Tetragonal Co2Pd2GeSi from first principles

Co2Pd2GeSi was modelled from Pt2Ni2GeSi (P4mm) by replacing Pt by Co, then replacing Ni by Pd.

The geometry is from PBEsol (our DFT code, 420 eV cutoff) under symmetry constraints. Values from the hybrid HSE06 (our DFT code) and the machine-learned potential SevenNet-l3i5 follow a separate relaxation.

Computing times, on virtual CPUs of a shared AMD EPYC server
Method | k-points | One run
PBEsol (our DFT code) | 11×11×6 | 73 s on 1 CPU
r2SCAN (our DFT code) | 11×11×6 | 82 s on 1 CPU
TM (VASP) | 11×11×6 | not given
HSE06 (our DFT code) | 9×9×5 | 3.1 min on 8 CPUs
HISS (our DFT code) | 9×9×5 | 73 s on 8 CPUs
RPA@PBEsol (VASP) | n/a | not given
SevenNet-l3i5 | n/a | under 1 s on 1 CPU
PBEsol+DMFT (w2dynamics) | 14×14×10 | not given
One run is the wall time to compute the 6-atom cell from scratch, at fixed geometry with those k-points, plus any analysis of its bands, orbitals and charges, which differs between methods. The RPA's time for a cell covers about twenty starts of its program, on the primitive cell and several k-meshes, which count as one run. DMFT's k-points and times are for primitive cells, which can have fewer atoms, and one run covers its bands and all the iterations of its loop.

A machine-learned potential finds that this structure, once disturbed, distorts and gains at least 121 meV per atom. HSE06 tends to make a metal's bands too wide and its moments too large, so a GGA is often nearer to measurement. The density of states is a broadened average over interpolated bands, and can be 20% or more from the value at the Fermi level itself. Bulk Co2Pd2GeSi was computed with parallel spins. At its relaxed geometry under PBEsol, one antiparallel start ends within 15 meV per magnetic atom, so the true order is left open.

data_Co2Pd2GeSi
_symmetry_space_group_name_H-M 'P4mm'
_symmetry_Int_Tables_number 99
_cell_length_a 3.652
_cell_length_b 3.652
_cell_length_c 6.042
_cell_angle_alpha 90
_cell_angle_beta 90
_cell_angle_gamma 90
loop_
_atom_site_label
_atom_site_fract_x
_atom_site_fract_y
_atom_site_fract_z
Si1 0.5 0.5 0.2709
Pd1 0 0.5 0.9999
Ge1 0 0 0.7074
Co1 0 0 0.3384
Co2 0.5 0.5 0.6304

At 0 K, PBEsol finds it unstable, with imaginary vibration at the zone centre (down to 27i cm⁻¹). The RPA's numerical error is about 5 meV per atom in a crystal with a clear gap and 15 in one without (40 in a magnetic metal), or at times three times that, so it doesn't resolve smaller differences. Its formation energies count from magnetic elements whose own energies can be 0.1 to 0.2 eV per atom off. In RPA@PBEsol (VASP), at the PBEsol geometry and so with some strain energy, this crystal's formation energy from the elements is −0.105 eV/atom.

Property | PBEsol | HSE06 | SevenNet-l3i5
Formation energy (eV/atom) | −0.162 | n/a | −0.175
Spin moment per atom (μB) | 0.23 | 0.62 | n/a
Volume per atom (Å³) | 13.43 | n/a | 14.05
Density of states at E_F (states/eV per atom) | 1.25 | 0.37 | n/a
Highest phonon at Γ (cm⁻¹) | 430 | n/a | 450

It has no band gap in PBEsol, and the states at the Fermi level are mainly Co d. It has none in HSE06 or HISS either. LDA in the program VASP disagrees on the spin moment per atom, giving 0.00 μB. Dynamical mean-field theory (PBEsol+DMFT in w2dynamics; U = 7.3 eV and J = 0.88 eV on Co d; U = 5.1 eV and J = 0.7 eV on Pd d) describes the paramagnet at 600 K. Such results depend on U and J. The paramagnet is a Fermi liquid. It has a mass enhancement of 2.0 and no large unscreened d moment.